Relaxed structures: Mg3Y3CuZn2

Films of Mg3Y3CuZn2 with (10-10) faces were cut to different thicknesses. Each has the bulk's composition, and bare surfaces. Indices refer to the conventional cell of the ordered crystal (P-62m). The in-plane lattice was held at the bulk's, and all atoms relaxed.

Mg3Y3CuZn2 (P-62m), relaxed in PBEsol:
{"group": "P-62m", "cell": {"a": 7.409, "c": 4.085}, "sites": [["Cu", "1a", 0, 0, 0], ["Mg", "3g", 0, 0.2418, 0.5], ["Y", "3f", 0, 0.5918, 0], ["Zn", "2d", "1/3", "2/3", 0.5]]}

The (10-10) surface of Mg3Y3CuZn2 (P-62m), 6.4 Å film, relaxed in r2SCAN:
9
Lattice="7.4758 0 0 0 4.1346 0 0 0 18.2387" pbc="T T F"
Y 5.326 0 6.673
Zn 0.002 2.067 7.1
Mg 2.784 2.067 7.52
Y 0.73 0 9.119
Cu 3.75 0 9.119
Mg 5.461 2.067 9.119
Mg 2.784 2.067 10.719
Zn 0.002 2.067 11.139
Y 5.326 0 11.566

The (10-10) surface of Mg3Y3CuZn2 (P-62m), 6.4 Å film, relaxed in PBEsol:
9
Lattice="7.4087 0 0 0 4.0854 0 0 0 18.2387" pbc="T T F"
Y 5.287 0 6.683
Zn 0 2.043 7.094
Mg 2.756 2.043 7.511
Y 0.707 0 9.119
Cu 3.715 0 9.119
Mg 5.423 2.043 9.119
Mg 2.756 2.043 10.728
Zn 0 2.043 11.145
Y 5.287 0 11.556

The (10-10) surface of Mg3Y3CuZn2 (P-62m), 12.8 Å film, relaxed in r2SCAN:
18
Lattice="7.4758 0 0 0 4.1346 0 0 0 24.6547" pbc="T T F"
Y 5.326 0 6.638
Zn 7.473 2.067 7.096
Mg 2.781 2.067 7.506
Y 0.707 0 9.124
Cu 3.754 0 9.058
Mg 5.511 2.067 9.149
Mg 2.833 2.067 10.649
Zn 0.008 2.067 11.255
Y 5.249 0 11.725
Y 1.511 0 12.929
Zn 3.746 2.067 13.4
Mg 6.571 2.067 14.006
Y 4.445 0 15.531
Mg 1.773 2.067 15.506
Cu 0.016 0 15.596
Mg 6.518 2.067 17.149
Zn 3.735 2.067 17.559
Y 1.588 0 18.017

The (10-10) surface of Mg3Y3CuZn2 (P-62m), 12.8 Å film, relaxed in PBEsol:
18
Lattice="7.4087 0 0 0 4.0854 0 0 0 24.6547" pbc="T T F"
Y 5.287 0 6.687
Zn 7.408 2.043 7.124
Mg 2.752 2.043 7.526
Y 0.694 0 9.149
Cu 3.72 0 9.087
Mg 5.472 2.043 9.181
Mg 2.802 2.043 10.67
Zn 0.004 2.043 11.266
Y 5.201 0 11.733
Y 1.497 0 12.921
Zn 3.709 2.043 13.388
Mg 6.506 2.043 13.984
Y 4.398 0 15.506
Mg 1.767 2.043 15.474
Cu 0.016 0 15.568
Mg 6.456 2.043 17.128
Zn 3.703 2.043 17.531
Y 1.583 0 17.968

The (10-10) surface of Mg3Y3CuZn2 (P-62m), 19.2 Å film, relaxed in r2SCAN:
27
Lattice="7.4758 0 0 0 4.1346 0 0 0 31.0706" pbc="T T F"
Y 5.327 0 6.604
Zn 0.003 2.067 7.057
Mg 2.785 2.067 7.481
Cu 3.763 0 9.028
Y 0.705 0 9.087
Mg 5.516 2.067 9.12
Mg 2.833 2.067 10.628
Zn 0.009 2.067 11.229
Y 5.266 0 11.709
Y 1.507 0 12.903
Zn 3.732 2.067 13.385
Mg 6.571 2.067 13.984
Y 4.423 0 15.535
Cu 7.462 0 15.535
Mg 1.789 2.067 15.535
Mg 6.571 2.067 17.087
Zn 3.732 2.067 17.685
Y 1.507 0 18.167
Y 5.266 0 19.361
Zn 0.009 2.067 19.841
Mg 2.833 2.067 20.443
Y 0.705 0 21.983
Cu 3.763 0 22.043
Mg 5.516 2.067 21.95
Mg 2.785 2.067 23.59
Zn 0.003 2.067 24.013
Y 5.327 0 24.467

The (10-10) surface of Mg3Y3CuZn2 (P-62m), 19.2 Å film, relaxed in PBEsol:
27
Lattice="7.4087 0 0 0 4.0854 0 0 0 31.0706" pbc="T T F"
Y 5.292 0 6.682
Zn 0.006 2.043 7.117
Mg 2.757 2.043 7.533
Y 0.696 0 9.145
Cu 3.73 0 9.086
Mg 5.478 2.043 9.183
Mg 2.804 2.043 10.679
Zn 0.005 2.043 11.269
Y 5.216 0 11.746
Y 1.491 0 12.928
Zn 3.695 2.043 13.404
Mg 6.504 2.043 13.987
Y 4.382 0 15.535
Cu 7.393 0 15.535
Mg 1.782 2.043 15.535
Mg 6.504 2.043 17.083
Zn 3.695 2.043 17.666
Y 1.491 0 18.143
Y 5.216 0 19.325
Zn 0.005 2.043 19.801
Mg 2.804 2.043 20.391
Y 0.696 0 21.926
Mg 5.478 2.043 21.888
Cu 3.73 0 21.984
Mg 2.757 2.043 23.538
Zn 0.006 2.043 23.954
Y 5.292 0 24.388
